Crystal record: Pb4S3Se (Pmmn)

Pb4S3Se was derived from Hg4S3Se (Pmn21) by replacing Hg by Pb.

Method
The geometry is from PBEsol (our DFT code, 420 eV cutoff) under symmetry constraints. Single-point runs followed with the hybrid HSE06 (VASP).

Computing times, on virtual CPUs of a shared AMD EPYC server
Method | k-points | One run
PBEsol (our DFT code) | 3×4×4 | 81 s on 1 CPU
TASK (GPAW) | 3×4×4 | not given
M06-2X (VASP) | 2×2×2 | not given
HSE06 (VASP) | 2×2×2 | not given
One run is the wall time to compute the 16-atom cell from scratch, at fixed geometry with those k-points, plus any analysis of its bands, orbitals and charges, which differs between methods.

The cell's proportions changed by 45% as it relaxed. A machine-learned potential finds that this structure, once disturbed, distorts and gains at least 73 meV per atom. Spin-orbit coupling is left out of the properties listed below, though the crystal holds Pb. The formation energy's elemental references include the S8 molecule.

Structure
The crystal is orthorhombic (Pmmn). Its primitive cell in POSCAR format:
Pb4S3Se
1.0
9.274 0 0
0 9.1823 0
0 0 5.9853
S Se Pb
6 2 8
Direct
0 0.1934 0.9507
0.5 0.8066 0.4507
0.23 0.662 0.9507
0.27 0.338 0.4507
0.77 0.662 0.9507
0.73 0.338 0.4507
0 0.869 0.4507
0.5 0.131 0.9507
0 0.8541 0.9508
0.5 0.1459 0.4508
0 0.187 0.4508
0.5 0.813 0.9508
0.2559 0.3444 0.9508
0.2441 0.6556 0.4508
0.7441 0.3444 0.9508
0.7559 0.6556 0.4508

Properties
Method | Band gap (eV) | Formation energy (eV/atom) | Volume per atom (Å³) | Harmonic-mean electron mass (m_e)
PBEsol | 1.08 | −0.433 | 31.86 | 0.377
HSE06 | 1.68 | n/a | n/a | n/a

In PBEsol the gap is indirect; the valence edge is mainly S p, Se p and Pb s; the conduction edge is mainly Pb p. M06-2X typically makes a semiconductor's gap 2.3 eV too wide. The hybrid M06-2X in the program VASP disagrees on the band gap, giving 3.66 eV. TASK in the program GPAW disagrees on the band gap, giving 2.19 eV. r2SCAN in our DFT code has no result, as it relaxes the crystal to another structure.

Stability
The polar vibrations of monochalcogenides of Ge, Sn or Pb are sensitive to the pseudopotential, the basis and, with a narrow gap or none, the k-mesh. Under one functional, two programs can differ on them by tens of cm⁻¹, and even on whether the cell is stable, so a difference between methods needn't come from the functional. At 0 K, PBEsol finds a vibration that is very soft or unstable.